Monoclinic ScAgTeSe from first principles

This crystal was built from YAgSe2 (P-3m1) by replacing 50% of the Se by Te in an ordered pattern, then replacing Y by Sc.

Structure relaxed by r2SCAN in the program VASP. Also run on that structure: the hybrid HSE06 (VASP). Relaxed separately: PBEsol (VASP) and the machine-learned potential PET-MAD-S 1.6.

Computing times, on virtual CPUs of a shared AMD EPYC server
Method | k-points | One run
r2SCAN (VASP) | 6×9×6 | 4 min on 8 CPUs
PBEsol (VASP) | 6×9×6 | 4.4 min on 2 CPUs
HSE06 (VASP) | 3×5×3 | 12 min on 16 CPUs
PET-MAD-S 1.6 | n/a | under 1 s on 1 CPU
One run is the wall time to compute the 8-atom cell from scratch, at fixed geometry with those k-points, plus any analysis of its bands, orbitals and charges, which differs between methods.

A machine-learned potential finds that this structure, once disturbed, distorts and gains at least 9 meV per atom. Spin-orbit coupling is left out of the properties listed below, though the crystal holds Te.

The crystal is monoclinic (P2/m). Its primitive cell in extended XYZ format, in Å:
8
Lattice="0 0.1242 -6.8602 4.0827 0 0 0 -6.9953 0.1356" pbc="T T T"
Se 0 -4.631 -4.774
Se 0 -2.24 -1.951
Te 2.041 -1.112 -5.172
Te 2.041 -5.759 -1.553
Sc 0 0.062 -3.43
Sc 2.041 -3.436 -3.362
Ag 0 0 0
Ag 2.041 -3.498 0.068

Property | Method and value
Band gap (eV) | r2SCAN gives 0.44, HSE06 gives 0.91, PBEsol gives 0.00
Formation energy (eV/atom) | r2SCAN gives −1.091, PBEsol gives −0.915, PET-MAD-S 1.6 gives −1.100
Volume per atom (Å³) | r2SCAN gives 24.48, PBEsol gives 23.22, PET-MAD-S 1.6 gives 24.47
Bulk modulus (GPa) | PET-MAD-S 1.6 gives 55
Harmonic-mean electron mass (m_e) | r2SCAN gives 0.359
Harmonic-mean hole mass (m_e) | r2SCAN gives 0.20

In r2SCAN the gap is indirect; the valence edge is mainly Te p and Ag d; the conduction edge is mainly Sc d.

At 0 K, PET-MAD-S 1.6 finds a vibration that is very soft or unstable.